Crystal record: In5Al3As5Sb3 (R3m)

This crystal was derived from In5Ga3As5Sb3 (R3m; itself made from InAs by substitution) by replacing Ga by Al.

Method
r2SCAN: meta-GGA DFT (VASP), gave the structure
PBEsol: plane-wave DFT (VASP), relaxed for itself
PET-OMAD-S: machine-learned potential, relaxed for itself

Computing times, on virtual CPUs of a shared Intel Xeon server
Method | k-points | One run
r2SCAN (VASP) | 8×8×8 | 6.2 min on 16 CPUs
PBEsol (VASP) | 8×8×8 | 3.9 min on 16 CPUs
rMS-RPBEl (VASP) | 8×8×8 | 7.6 min on 16 CPUs
PET-OMAD-S | n/a | under 1 s on 1 CPU
One run is the wall time to compute the 16-atom cell from scratch, at fixed geometry with those k-points, plus any analysis of its bands, orbitals and charges, which differs between methods.

Structure
The crystal is trigonal (R3m). Its primitive cell in extended XYZ format, in Å:
16
Lattice="-2.1588 -3.7391 0 4.3176 0 0 0 2.4928 28.4418" pbc="T T T"
Al 0 -2.493 0.553
Al 2.159 -1.246 15.176
Al 2.159 1.246 22.307
As 2.159 -1.246 28.309
As 2.159 -1.246 6.984
As 2.159 1.246 14.491
As 0 0 21.625
As 2.159 1.246 24.758
In 2.159 -1.246 4.356
In 0 0 7.871
In 0 -2.493 11.843
In 0 0 18.981
In 2.159 -1.246 25.65
Sb 0 -2.493 3.213
Sb 0 0 10.694
Sb 2.159 -1.246 17.834

Properties
Property | Method and value
Formation energy (eV/atom) | r2SCAN gives −0.327, PBEsol gives −0.156, PET-OMAD-S gives −0.161
Volume per atom (Å³) | r2SCAN gives 28.70, PBEsol gives 28.45, PET-OMAD-S gives 28.38
Bulk modulus (GPa) | PET-OMAD-S gives 51

It has no band gap in r2SCAN. mBJ in the program VASP has no result, as it failed a test of convergence.

Stability
At 0 K, PET-OMAD-S finds no imaginary vibration in a supercell of 64 atoms.